Relaxed structures: Pd2PtB2

In Pd2PtB2, every B atom was replaced by C, Al or Ga. Each began in the structure of Pd2PtB2, and the atoms and the lattice relaxed within its symmetry.

Pd2PtC2 (C2), relaxed in PBEsol:
{"group": "C2", "cell": {"a": 9.867, "b": 5.617, "c": 5.121, "beta": 120.68}, "sites": [["C", "4c", 0.0818, 0.3092, 0.8158], ["C", "4c", 0.1392, 0.7591, 0.3232], ["Pd", "2a", 0, 0.0368, 0], ["Pd", "2b", 0, 0.8355, 0.5], ["Pd", "4c", 0.2215, 0.5789, 0.076], ["Pt", "4c", 0.1496, 0.4166, 0.5043]]}

Pd2PtC2 (C2), relaxed in HSE06:
{"group": "C2", "cell": {"a": 9.867, "b": 5.634, "c": 5.126, "beta": 120.09}, "sites": [["C", "4c", 0.0813, 0.3143, 0.8126], ["C", "4c", 0.1393, 0.7586, 0.3217], ["Pd", "2a", 0, 0.041, 0], ["Pd", "2b", 0, 0.8297, 0.5], ["Pd", "4c", 0.22, 0.5781, 0.0739], ["Pt", "4c", 0.1516, 0.4137, 0.5084]]}

Pd2PtAl2 (C2), unstable to distortion according to a learned potential, relaxed in PBEsol:
{"group": "C2", "cell": {"a": 8.36, "b": 7.128, "c": 5.161, "beta": 102.29}, "sites": [["Al", "4c", 0.1183, 0.2345, 0.3559], ["Al", "4c", 0.1209, 0.7649, 0.8564], ["Pd", "2a", 0, 0.4579, 0], ["Pd", "2b", 0, 0.5454, 0.5], ["Pd", "4c", 0.1564, 0.893, 0.341], ["Pt", "4c", 0.1561, 0.1059, 0.8377]]}

Pd2PtAl2 (C2), unstable to distortion according to a learned potential, relaxed in HSE06:
{"group": "C2", "cell": {"a": 8.411, "b": 7.136, "c": 5.202, "beta": 103.27}, "sites": [["Al", "4c", 0.1186, 0.2351, 0.3577], ["Al", "4c", 0.1218, 0.7644, 0.8583], ["Pd", "2a", 0, 0.457, 0], ["Pd", "2b", 0, 0.5465, 0.5], ["Pd", "4c", 0.1556, 0.8935, 0.3373], ["Pt", "4c", 0.1553, 0.1053, 0.8338]]}

Pd2PtGa2 (C2), unstable to distortion according to a learned potential, relaxed in PBEsol:
{"group": "C2", "cell": {"a": 8.198, "b": 7.017, "c": 5.401, "beta": 101.84}, "sites": [["Ga", "4c", 0.1255, 0.2501, 0.3736], ["Ga", "4c", 0.128, 0.7498, 0.8737], ["Pd", "2a", 0, 0.4399, 0], ["Pd", "2b", 0, 0.5617, 0.5], ["Pd", "4c", 0.1549, 0.905, 0.3109], ["Pt", "4c", 0.1558, 0.0944, 0.8078]]}

Pd2PtGa2 (C2), unstable to distortion according to a learned potential, relaxed in HSE06:
{"group": "C2", "cell": {"a": 8.331, "b": 7.034, "c": 5.44, "beta": 102.8}, "sites": [["Ga", "4c", 0.1245, 0.2489, 0.3733], ["Ga", "4c", 0.1284, 0.7509, 0.8744], ["Pd", "2a", 0, 0.4421, 0], ["Pd", "2b", 0, 0.5605, 0.5], ["Pd", "4c", 0.1542, 0.9033, 0.3118], ["Pt", "4c", 0.1548, 0.0955, 0.8076]]}

Pd2PtC2 (C2), held on the lattice of Pd2PtB2, relaxed in r2SCAN:
{"group": "C2", "cell": {"a": 9.081, "b": 5.745, "c": 5.402, "beta": 120.38}, "sites": [["C", "4c", 0.0917, 0.698, 0.8652], ["C", "4c", 0.1379, 0.2397, 0.4367], ["Pd", "2a", 0, 0.1723, 0], ["Pd", "2b", 0, 0.9693, 0.5], ["Pd", "4c", 0.2194, 0.4179, 0.8575], ["Pt", "4c", 0.1492, 0.5735, 0.3055]]}

Pd2PtC2 (C2), held on the lattice of Pd2PtB2, relaxed in PBEsol:
{"group": "C2", "cell": {"a": 8.963, "b": 5.736, "c": 5.338, "beta": 119.79}, "sites": [["C", "4c", 0.0925, 0.7012, 0.8641], ["C", "4c", 0.1361, 0.2391, 0.4363], ["Pd", "2a", 0, 0.1718, 0], ["Pd", "2b", 0, 0.9649, 0.5], ["Pd", "4c", 0.2183, 0.4176, 0.8562], ["Pt", "4c", 0.1487, 0.5738, 0.3059]]}

Pd2PtC2 (C2), held on the lattice of Pd2PtB2, relaxed in HSE06:
{"group": "C2", "cell": {"a": 9.118, "b": 5.695, "c": 5.404, "beta": 121.1}, "sites": [["C", "4c", 0.0923, 0.6899, 0.877], ["C", "4c", 0.1353, 0.2408, 0.4357], ["Pd", "2a", 0, 0.1768, 0], ["Pd", "2b", 0, 0.9727, 0.5], ["Pd", "4c", 0.2219, 0.4193, 0.8619], ["Pt", "4c", 0.1514, 0.5753, 0.3061]]}
